Relaxed structures: HfZr3N4

A uniaxial stress strained HfZr3N4 along [100]. Positive strain is tensile. Indices refer to the conventional cell of the ordered crystal (C2/m). On the cubic axes of the simpler crystal in which Zr and Hf aren't told apart, [100] is of the type <332>. The atoms and the rest of the lattice relaxed, so that the only stress is the imposed one.

HfZr3N4 (C2/m), relaxed in vdW-DF2 (VASP):
{"group": "C2/m", "cell": {"a": 10.957, "b": 3.298, "c": 5.726, "beta": 100.0}, "sites": [["Hf", "2d", 0, 0.5, 0.5], ["N", "4i", 0.1213, 0, 0.3812], ["N", "4i", 0.1221, 0.5, 0.8662], ["Zr", "2a", 0, 0, 0], ["Zr", "4i", 0.2482, 0.5, 0.2457]]}

HfZr3N4 (C2/m), -1.5% uniaxial strain along [100], relaxed in r2SCAN (VASP):
{"group": "C2/m", "cell": {"a": 10.56, "b": 3.243, "c": 5.622, "beta": 99.95}, "sites": [["Hf", "2d", 0, 0.5, 0.5], ["N", "4i", 0.1217, 0, 0.3817], ["N", "4i", 0.1223, 0.5, 0.8659], ["Zr", "2a", 0, 0, 0], ["Zr", "4i", 0.2481, 0.5, 0.2456]]}

HfZr3N4 (C2/m), -1.5% uniaxial strain along [100], relaxed in PBEsol (VASP):
{"group": "C2/m", "cell": {"a": 10.489, "b": 3.224, "c": 5.58, "beta": 99.95}, "sites": [["Hf", "2d", 0, 0.5, 0.5], ["N", "4i", 0.1221, 0, 0.3801], ["N", "4i", 0.1231, 0.5, 0.868], ["Zr", "2a", 0, 0, 0], ["Zr", "4i", 0.2485, 0.5, 0.2472]]}

HfZr3N4 (C2/m), -1.5% uniaxial strain along [100], relaxed in vdW-DF2 (VASP):
{"group": "C2/m", "cell": {"a": 10.793, "b": 3.314, "c": 5.748, "beta": 99.94}, "sites": [["Hf", "2d", 0, 0.5, 0.5], ["N", "4i", 0.1218, 0, 0.3818], ["N", "4i", 0.1223, 0.5, 0.8658], ["Zr", "2a", 0, 0, 0], ["Zr", "4i", 0.2479, 0.5, 0.2452]]}

HfZr3N4 (C2/m), -0.75% uniaxial strain along [100], relaxed in r2SCAN (VASP):
{"group": "C2/m", "cell": {"a": 10.641, "b": 3.235, "c": 5.611, "beta": 99.97}, "sites": [["Hf", "2d", 0, 0.5, 0.5], ["N", "4i", 0.1215, 0, 0.3815], ["N", "4i", 0.1222, 0.5, 0.866], ["Zr", "2a", 0, 0, 0], ["Zr", "4i", 0.2482, 0.5, 0.2458]]}

HfZr3N4 (C2/m), -0.75% uniaxial strain along [100], relaxed in PBEsol (VASP):
{"group": "C2/m", "cell": {"a": 10.569, "b": 3.216, "c": 5.57, "beta": 99.96}, "sites": [["Hf", "2d", 0, 0.5, 0.5], ["N", "4i", 0.122, 0, 0.38], ["N", "4i", 0.1231, 0.5, 0.8682], ["Zr", "2a", 0, 0, 0], ["Zr", "4i", 0.2486, 0.5, 0.2474]]}

HfZr3N4 (C2/m), -0.75% uniaxial strain along [100], relaxed in vdW-DF2 (VASP):
{"group": "C2/m", "cell": {"a": 10.875, "b": 3.306, "c": 5.737, "beta": 99.97}, "sites": [["Hf", "2d", 0, 0.5, 0.5], ["N", "4i", 0.1215, 0, 0.3815], ["N", "4i", 0.1222, 0.5, 0.866], ["Zr", "2a", 0, 0, 0], ["Zr", "4i", 0.2481, 0.5, 0.2455]]}

HfZr3N4 (C2/m), +0.75% uniaxial strain along [100], relaxed in r2SCAN (VASP):
{"group": "C2/m", "cell": {"a": 10.802, "b": 3.22, "c": 5.591, "beta": 100.04}, "sites": [["Hf", "2d", 0, 0.5, 0.5], ["N", "4i", 0.1211, 0, 0.381], ["N", "4i", 0.122, 0.5, 0.8664], ["Zr", "2a", 0, 0, 0], ["Zr", "4i", 0.2485, 0.5, 0.2463]]}

HfZr3N4 (C2/m), +0.75% uniaxial strain along [100], relaxed in PBEsol (VASP):
{"group": "C2/m", "cell": {"a": 10.729, "b": 3.2, "c": 5.55, "beta": 100.03}, "sites": [["Hf", "2d", 0, 0.5, 0.5], ["N", "4i", 0.1217, 0, 0.3797], ["N", "4i", 0.123, 0.5, 0.8685], ["Zr", "2a", 0, 0, 0], ["Zr", "4i", 0.2488, 0.5, 0.2478]]}

HfZr3N4 (C2/m), +0.75% uniaxial strain along [100], relaxed in vdW-DF2 (VASP):
{"group": "C2/m", "cell": {"a": 11.039, "b": 3.291, "c": 5.716, "beta": 100.05}, "sites": [["Hf", "2d", 0, 0.5, 0.5], ["N", "4i", 0.1211, 0, 0.3809], ["N", "4i", 0.1219, 0.5, 0.8665], ["Zr", "2a", 0, 0, 0], ["Zr", "4i", 0.2484, 0.5, 0.246]]}

HfZr3N4 (C2/m), +1.5% uniaxial strain along [100], relaxed in r2SCAN (VASP):
{"group": "C2/m", "cell": {"a": 10.882, "b": 3.212, "c": 5.581, "beta": 100.1}, "sites": [["Hf", "2d", 0, 0.5, 0.5], ["N", "4i", 0.1208, 0, 0.3808], ["N", "4i", 0.1219, 0.5, 0.8667], ["Zr", "2a", 0, 0, 0], ["Zr", "4i", 0.2487, 0.5, 0.2466]]}

HfZr3N4 (C2/m), +1.5% uniaxial strain along [100], relaxed in PBEsol (VASP):
{"group": "C2/m", "cell": {"a": 10.809, "b": 3.192, "c": 5.541, "beta": 100.09}, "sites": [["Hf", "2d", 0, 0.5, 0.5], ["N", "4i", 0.1215, 0, 0.3795], ["N", "4i", 0.1229, 0.5, 0.8686], ["Zr", "2a", 0, 0, 0], ["Zr", "4i", 0.2489, 0.5, 0.248]]}

HfZr3N4 (C2/m), +1.5% uniaxial strain along [100], relaxed in vdW-DF2 (VASP):
{"group": "C2/m", "cell": {"a": 11.121, "b": 3.283, "c": 5.706, "beta": 100.11}, "sites": [["Hf", "2d", 0, 0.5, 0.5], ["N", "4i", 0.1208, 0, 0.3806], ["N", "4i", 0.1218, 0.5, 0.8668], ["Zr", "2a", 0, 0, 0], ["Zr", "4i", 0.2486, 0.5, 0.2464]]}

HfZr3N4 (C2/m), +1.5% uniaxial strain along [100], other dimensions held, relaxed in r2SCAN (VASP):
{"group": "C2/m", "cell": {"a": 10.882, "b": 3.227, "c": 5.604, "beta": 100.15}, "sites": [["Hf", "2d", 0, 0.5, 0.5], ["N", "4i", 0.1208, 0, 0.3809], ["N", "4i", 0.1219, 0.5, 0.8665], ["Zr", "2a", 0, 0, 0], ["Zr", "4i", 0.2487, 0.5, 0.2464]]}

HfZr3N4 (C2/m), +1.5% uniaxial strain along [100], other dimensions held, relaxed in PBEsol (VASP):
{"group": "C2/m", "cell": {"a": 10.809, "b": 3.207, "c": 5.562, "beta": 100.14}, "sites": [["Hf", "2d", 0, 0.5, 0.5], ["N", "4i", 0.1215, 0, 0.3796], ["N", "4i", 0.1229, 0.5, 0.8685], ["Zr", "2a", 0, 0, 0], ["Zr", "4i", 0.2489, 0.5, 0.2479]]}

HfZr3N4 (C2/m), +1.5% uniaxial strain along [100], other dimensions held, relaxed in vdW-DF2 (VASP):
{"group": "C2/m", "cell": {"a": 11.121, "b": 3.298, "c": 5.729, "beta": 100.15}, "sites": [["Hf", "2d", 0, 0.5, 0.5], ["N", "4i", 0.1208, 0, 0.3808], ["N", "4i", 0.1218, 0.5, 0.8665], ["Zr", "2a", 0, 0, 0], ["Zr", "4i", 0.2486, 0.5, 0.2462]]}
